Relaxed structures: BaSnO3

In BaSnO3, a fraction x of the Sn atoms was replaced by Pb. Every composition used one cell of 10 atoms with 2 of these sites, and the atoms and the lattice relaxed.

BaSnO3 (Pm-3m), relaxed in MS-PBEl (VASP):
{"group": "Pm-3m", "cell": {"a": 4.164}, "sites": [["Ba", "1b", 0.5, 0.5, 0.5], ["O", "3d", 0, 0, 0.5], ["Sn", "1a", 0, 0, 0]]}

BaSnO3 (Pm-3m), relaxed in sX-LDA (VASP):
{"group": "Pm-3m", "cell": {"a": 4.06}, "sites": [["Ba", "1b", 0.5, 0.5, 0.5], ["O", "3d", 0, 0, 0.5], ["Sn", "1a", 0, 0, 0]]}

Ba2SnPbO6 (Fm-3m), unstable to distortion according to a learned potential, relaxed in rev-vdW-DF2 (VASP):
{"group": "Fm-3m", "cell": {"a": 8.479}, "sites": [["Ba", "8c", 0.25, 0.25, 0.25], ["O", "24e", 0, 0, 0.2563], ["Pb", "4a", 0, 0, 0], ["Sn", "4b", 0, 0, 0.5]]}

Ba2SnPbO6 (Fm-3m), unstable to distortion according to a learned potential, relaxed in MS-PBEl (VASP):
{"group": "Fm-3m", "cell": {"a": 8.506}, "sites": [["Ba", "8c", 0.25, 0.25, 0.25], ["O", "24e", 0, 0, 0.2562], ["Pb", "4a", 0, 0, 0], ["Sn", "4b", 0, 0, 0.5]]}

Ba2SnPbO6 (Fm-3m), unstable to distortion according to a learned potential, relaxed in sX-LDA (VASP):
{"group": "Fm-3m", "cell": {"a": 8.259}, "sites": [["Ba", "8c", 0.25, 0.25, 0.25], ["O", "24e", 0, 0, 0.2549], ["Pb", "4a", 0, 0, 0], ["Sn", "4b", 0, 0, 0.5]]}

Ba2SnPbO6 (Fm-3m), unstable to distortion according to a learned potential, relaxed in HSE06 (VASP):
{"group": "Fm-3m", "cell": {"a": 8.395}, "sites": [["Ba", "8c", 0.25, 0.25, 0.25], ["O", "24e", 0, 0, 0.2551], ["Pb", "4a", 0, 0, 0], ["Sn", "4b", 0, 0, 0.5]]}

Ba2SnPbO6 (Fm-3m), unstable to distortion according to a learned potential, relaxed in LDA (SIESTA):
{"group": "Fm-3m", "cell": {"a": 8.374}, "sites": [["Ba", "8c", 0.25, 0.25, 0.25], ["O", "24e", 0, 0, 0.2556], ["Pb", "4a", 0, 0, 0], ["Sn", "4b", 0, 0, 0.5]]}

BaPbO3 (Pm-3m), relaxed in rev-vdW-DF2 (VASP):
{"group": "Pm-3m", "cell": {"a": 4.334}, "sites": [["Ba", "1b", 0.5, 0.5, 0.5], ["O", "3d", 0, 0, 0.5], ["Pb", "1a", 0, 0, 0]]}

BaPbO3 (Pm-3m), relaxed in MS-PBEl (VASP):
{"group": "Pm-3m", "cell": {"a": 4.345}, "sites": [["Ba", "1b", 0.5, 0.5, 0.5], ["O", "3d", 0, 0, 0.5], ["Pb", "1a", 0, 0, 0]]}
